Computed properties of LiNiGaCl6 (P-31c)

LiNiGaCl6 was modelled from LiPdGaF6 (P-31c) by replacing F by Cl, then replacing Pd by Ni.

We optimised the atoms and lattice with plane-wave r2SCAN in VASP, keeping the symmetry. For comparison we relaxed it with PBEsol (VASP) and the machine-learned potential MACE-MPA-0.

Computing times, on virtual CPUs of a shared Intel Xeon server
Method | k-points | One run
r2SCAN (VASP) | 6×6×3 | not given
r2SCAN (GPAW) | 6×6×3 | 38 min on 8 CPUs
PBEsol (VASP) | 6×6×3 | not given
MACE-MPA-0 | n/a | under 1 s on 1 CPU
One run is the wall time to compute the 18-atom cell from scratch, at fixed geometry with those k-points, plus any analysis of its bands, orbitals and charges, which differs between methods.

Bulk LiNiGaCl6 was computed with parallel spins. At its relaxed geometry under PBEsol, one antiparallel start ends about 20 meV per magnetic atom lower, so the moment, gap and stability given are not the ground state's.

The crystal is trigonal (P-31c). Its primitive cell in extended XYZ format, in Å:
18
Lattice="6.0356 0 0 -3.0178 5.227 0 0 0 10.9322" pbc="T T T"
Li 3.018 1.742 2.733
Li 0 3.485 8.199
Cl -0.995 5.16 4.105
Cl 2.022 0.067 9.571
Cl 4.966 1.718 9.571
Cl 2.065 3.442 9.571
Cl 0.953 1.785 1.361
Cl -0.953 1.785 4.105
Cl 1.948 3.509 4.105
Cl -1.948 3.509 1.361
Cl 3.971 3.442 6.828
Cl 0.995 5.16 1.361
Cl 4.013 0.067 6.828
Cl 1.07 1.718 6.828
Ga 0 3.485 2.733
Ga 3.018 1.742 8.199
Ni 0 0 0
Ni 0 0 5.466

Band gap (eV): r2SCAN gives 1.77, PBEsol gives 0.71
Formation energy (eV/atom): r2SCAN gives −1.284, PBEsol gives −1.039, MACE-MPA-0 gives −1.085
Spin moment per atom (μB): r2SCAN gives 0.22, PBEsol gives 0.22
Volume per atom (Å³): r2SCAN gives 19.16, PBEsol gives 18.57, MACE-MPA-0 gives 19.77

In r2SCAN the valence edge is mainly Cl p and Ni d; the conduction edge is mainly Ni d.

At 0 K, MACE-MPA-0 finds no imaginary vibration in a supercell of 72 atoms.